Relaxed structures: LaYbO3

One point defect at a time was put into LaYbO3: O vacancy (4-fold site); Yb vacancy; Li interstitial. The perfect cell has 40 atoms. Its lattice was held, and the atoms relaxed.

LaYbO3 (Pnma), relaxed in PBEsol:
{"group": "Pnma", "cell": {"a": 5.982, "b": 8.368, "c": 5.791}, "sites": [["La", "4c", 0.0515, 0.75, 0.0167], ["O", "4c", 0.0545, 0.25, 0.375], ["O", "8d", 0.1986, 0.0676, 0.8026], ["Yb", "4b", 0, 0, 0.5]]}

A neutral O vacancy (4-fold site) in LaYbO3 (Pnma), 40-atom cell, relaxed in PBEsol:
39
Lattice="-5.9823 5.7913 0 5.9823 5.7913 0 0 -5.7913 -8.3679" pbc="T T T"
La 2.74 -2.765 -8.263
La 5.589 -0.274 -8.263
La -0.308 -0.131 -8.263
O -2.656 0.762 -8.263
O 3.359 0.781 -8.263
O 0.355 2.128 -8.263
La 2.679 3.023 -8.263
O 1.239 -1.24 -6.853
O -1.746 -1.742 -6.817
O -1.758 4.062 -6.809
O 1.184 4.632 -6.758
Yb -2.971 -0.019 -6.185
Yb 2.964 0.015 -6.17
Yb 0.018 2.843 -6.172
Yb -0.022 -2.778 -5.985
O -4.191 1.781 -5.76
O 4.828 1.157 -5.719
O -1.208 1.145 -5.507
O 1.776 1.722 -5.479
La -2.725 2.78 -4.155
La 0.306 5.935 -4.202
O -0.38 3.686 -4.124
O -3.357 5.024 -4.083
O 2.625 5.024 -4.075
O -0.38 -2.105 -4.034
La 0.306 0.144 -3.957
La 3.257 2.78 -4.004
O -1.208 6.937 -2.652
O 1.776 7.513 -2.68
O -1.154 1.157 -2.44
O 1.791 1.781 -2.398
Yb -0.022 3.014 -2.174
Yb -2.971 5.773 -1.973
Yb 2.964 5.806 -1.989
Yb 0.018 8.635 -1.987
O -4.798 4.632 -1.401
O -1.746 4.049 -1.342
O 4.224 4.062 -1.35
O 1.239 4.552 -1.305

A neutral Yb vacancy in LaYbO3 (Pnma), 40-atom cell, relaxed in PBEsol:
{"group": "P-1", "cell": {"a": 8.326, "b": 8.326, "c": 10.176, "alpha": 113.32, "beta": 113.32, "gamma": 91.86}, "sites": [["La", "2i", 0.1558, 0.1073, 0.7593], ["La", "2i", 0.1946, 0.6043, 0.7821], ["La", "2i", 0.3467, 0.8902, 0.2483], ["La", "2i", 0.3613, 0.4157, 0.2319], ["O", "2i", 0.0386, 0.2245, 0.9473], ["O", "2i", 0.0484, 0.7577, 0.5957], ["O", "2i", 0.0856, 0.5422, 0.2494], ["O", "2i", 0.1707, 0.9591, 0.4214], ["O", "2i", 0.2154, 0.1597, 0.2434], ["O", "2i", 0.2287, 0.912, 0.9587], ["O", "2i", 0.267, 0.3218, 0.7189], ["O", "2i", 0.2691, 0.5918, 0.0615], ["O", "2i", 0.3285, 0.5378, 0.5786], ["O", "2i", 0.4059, 0.9614, 0.7489], ["O", "2i", 0.4679, 0.7595, 0.4356], ["O", "2i", 0.4722, 0.2685, 0.058], ["Yb", "1a", 0, 0, 0], ["Yb", "1c", 0, 0.5, 0], ["Yb", "1d", 0.5, 0, 0], ["Yb", "2i", 0.2386, 0.2469, 0.4837], ["Yb", "2i", 0.2442, 0.7457, 0.5009]]}

A neutral Li interstitial in LaYbO3 (Pnma), 40-atom cell, relaxed in PBEsol:
41
Lattice="-5.9823 5.7913 0 5.9823 5.7913 0 0 -5.7913 -8.3679" pbc="T T T"
O 0.297 -3.597 -8.269
La 2.629 -2.779 -8.331
La -0.338 -0.173 -8.324
O 3.351 0.723 -8.29
O 0.376 2.072 -8.295
La 5.672 -0.057 -8.225
O -2.672 0.758 -8.248
La 2.714 2.971 -8.21
O -1.773 -1.713 -6.786
O -1.893 4.062 -6.79
O 1.146 -1.065 -6.717
O 1.13 4.604 -6.639
Yb -0.209 2.799 -6.363
Yb 0.02 -2.854 -6.173
Yb -2.999 0.01 -6.178
Yb 2.949 0.06 -6.182
O 4.783 1.186 -5.572
O -4.192 1.75 -5.576
O 1.813 1.925 -5.57
O -1.242 1.125 -5.54
Li 1.454 3.729 -4.967
O -0.268 3.639 -4.16
O -0.232 -2.167 -4.055
La 0.33 0.13 -4.098
La -2.686 2.84 -4.085
O 2.601 4.899 -4.114
O -3.301 5.12 -4.072
La 0.296 5.983 -4.057
La 3.525 2.662 -3.92
O -1.171 1.121 -2.586
O 1.821 7.516 -2.619
O 1.832 1.761 -2.507
O -1.16 6.916 -2.497
Yb -0.002 2.89 -2.038
Yb 3.011 5.764 -2.031
Yb -3.018 5.764 -1.941
Yb 0.08 8.698 -1.939
O 4.173 3.973 -1.494
O -1.82 4.002 -1.449
O 1.197 4.631 -1.43
O -4.777 4.64 -1.304
